Relaxed structures: MgZn2Te3

Shear strain was applied to MgZn2Te3 between [100] and [001]. The strain is the decrease of the right angle between them, in hundredths of a radian. Indices refer to the conventional cell of the ordered crystal (P-4m2). On the cubic axes of the simpler crystal in which Mg and Zn aren't told apart, [001] is of the type <100> and [100] is of the type <110>. Only the atoms relaxed in the strained cells.

MgZn2Te3 (P-4m2), relaxed in PBEsol (VASP):
{"group": "P-4m2", "cell": {"a": 4.362, "c": 18.713}, "sites": [["Mg", "2g", 0, 0.5, 0.9093], ["Te", "1b", 0.5, 0.5, 0], ["Te", "1d", 0, 0, 0.5], ["Te", "2e", 0, 0, 0.1818], ["Te", "2f", 0.5, 0.5, 0.341], ["Zn", "2g", 0, 0.5, 0.2614], ["Zn", "2g", 0, 0.5, 0.5795]]}

MgZn2Te3 (P-4m2), +2.25% shear strain between [100] and [001], relaxed in PBEsol (VASP):
{"group": "Pm", "cell": {"a": 4.362, "b": 4.362, "c": 18.714, "beta": 91.29}, "sites": [["Mg", "1a", 0.5131, 0, 0.9094], ["Mg", "1b", 0.9996, 0.5, 0.0907], ["Te", "1a", 0.0065, 0, 0.8183], ["Te", "1a", 0.9874, 0, 0.1817], ["Te", "1a", 0.998, 0, 0.5], ["Te", "1b", 0.4932, 0.5, 0.9999], ["Te", "1b", 0.494, 0.5, 0.341], ["Te", "1b", 0.5029, 0.5, 0.659], ["Zn", "1a", 0.4928, 0, 0.2614], ["Zn", "1a", 0.5037, 0, 0.5795], ["Zn", "1b", 0.0088, 0.5, 0.7386], ["Zn", "1b", 0.9999, 0.5, 0.4205]]}

MgZn2Te3 (P-4m2), +4.5% shear strain between [100] and [001], relaxed in PBEsol (VASP):
{"group": "Pm", "cell": {"a": 4.363, "b": 4.362, "c": 18.718, "beta": 92.58}, "sites": [["Mg", "1a", 0.526, 0, 0.9096], ["Mg", "1b", 0.9994, 0.5, 0.0908], ["Te", "1a", 0.0128, 0, 0.8183], ["Te", "1a", 0.9747, 0, 0.1815], ["Te", "1a", 0.9963, 0, 0.5], ["Te", "1b", 0.4868, 0.5, 0.9997], ["Te", "1b", 0.4877, 0.5, 0.3409], ["Te", "1b", 0.5057, 0.5, 0.6591], ["Zn", "1a", 0.4854, 0, 0.2613], ["Zn", "1a", 0.508, 0, 0.5796], ["Zn", "1b", 0.0175, 0.5, 0.7388], ["Zn", "1b", 0.9996, 0.5, 0.4205]]}

MgZn2Te3 (P-4m2), +6.75% shear strain between [100] and [001], relaxed in PBEsol (VASP):
{"group": "Pm", "cell": {"a": 4.365, "b": 4.362, "c": 18.724, "beta": 93.87}, "sites": [["Mg", "1a", 0.5388, 0, 0.91], ["Mg", "1b", 0.9994, 0.5, 0.0908], ["Te", "1a", 0.0191, 0, 0.8185], ["Te", "1a", 0.9625, 0, 0.1811], ["Te", "1a", 0.9943, 0, 0.4999], ["Te", "1b", 0.4805, 0.5, 0.9993], ["Te", "1b", 0.4815, 0.5, 0.3408], ["Te", "1b", 0.5083, 0.5, 0.6591], ["Zn", "1a", 0.4786, 0, 0.2612], ["Zn", "1a", 0.5118, 0, 0.5797], ["Zn", "1b", 0.026, 0.5, 0.739], ["Zn", "1b", 0.9992, 0.5, 0.4205]]}
